Cs4KF5 (C2/m)

Cs4KF5 was built from Cs4RbF5 (C2/m; itself made from CsF by substitution) by replacing Rb by K.

We optimised the atoms and lattice with plane-wave PBE in GPAW, keeping the symmetry. We then ran the hybrid HSE06@PBE (GPAW) on the result. For comparison we relaxed it with the machine-learned potential SevenNet-l3i5.

Computing times, on virtual CPUs of a shared server
Method | k-points | One run
PBE (GPAW) | 6×6×6 | 5.6 min on 8 CPUs
HSE06@PBE (GPAW) | 4×4×4 | 24 min on 8 CPUs
SevenNet-l3i5 | n/a | under 1 s on 1 CPU
One run is the wall time to compute the 10-atom cell from scratch, at fixed geometry with those k-points, plus any analysis of its bands, orbitals and charges, which differs between methods.

Monoclinic, C2/m (No. 12), with a = 14.059 Å, b = 4.222 Å, c = 10.410 Å, β = 119.6°
F 4i (0.6908, 0, 0.2806), 4i (0.0896, 0, 0.9100), 2d (0, 1/2, 1/2)
K 2b (0, 1/2, 0)
Cs 4i (0.0992, 0, 0.3927), 4i (0.2985, 0, 0.1942)

Cs has 6 F at 2.95 to 3.22 Å; K has 6 F at 2.83 to 2.84 Å.

Property | Method and value
Band gap (eV) | PBE gives 5.36, HSE06@PBE gives 7.32
Formation energy (eV/atom) | PBE gives −2.631, SevenNet-l3i5 gives −2.685
Volume per atom (Å³) | PBE gives 26.86, SevenNet-l3i5 gives 26.96
Bulk modulus (GPa) | SevenNet-l3i5 gives 20
Harmonic-mean electron mass (m_e) | PBE gives 0.445
Shear modulus (GPa) | SevenNet-l3i5 gives 11
Debye temperature from elasticity (K) | SevenNet-l3i5 gives 181
Highest TO phonon at Γ (cm⁻¹) | SevenNet-l3i5 gives 205

In PBE the gap is indirect; the valence edge is mainly F p; the conduction edge is mainly Cs s and F s. Local-orbital PBEsol in the program SIESTA disagrees on the volume per atom, giving 23.86 Å³.

At 0 K, local-orbital PBEsol in the program SIESTA finds no imaginary vibration at the zone centre.